Relaxed structures: GeSiO4

Films of GeSiO4 with (001) faces were cut to different thicknesses. Each has the bulk's composition, and bare surfaces. The in-plane lattice was held at the bulk's, and all atoms relaxed.

The (001) surface of GeSiO4 (P-421m), 11.1 Å film, relaxed in PBEsol (GPAW):
24
Lattice="4.3188 0 0 0 4.3188 0 0 0 22.7005" pbc="T T F"
O 1.268 1.268 6.356
O 3.051 3.051 6.356
Ge 0 0 6.664
Si 2.159 2.159 7.722
O 3.428 0.891 7.958
O 0.891 3.428 7.958
O 1.293 1.293 9.156
O 3.025 3.025 9.156
Si 0 0 9.302
O 3.5 0.819 10.615
Ge 2.159 2.159 10.57
O 0.819 3.5 10.615
Ge 0 0 12.13
O 1.34 1.34 12.085
O 2.979 2.979 12.085
Si 2.159 2.159 13.398
O 3.453 0.866 13.545
O 0.866 3.453 13.545
O 1.268 1.268 14.742
O 3.05 3.05 14.742
Si 0 0 14.978
Ge 2.159 2.159 16.037
O 3.428 0.891 16.344
O 0.891 3.428 16.344
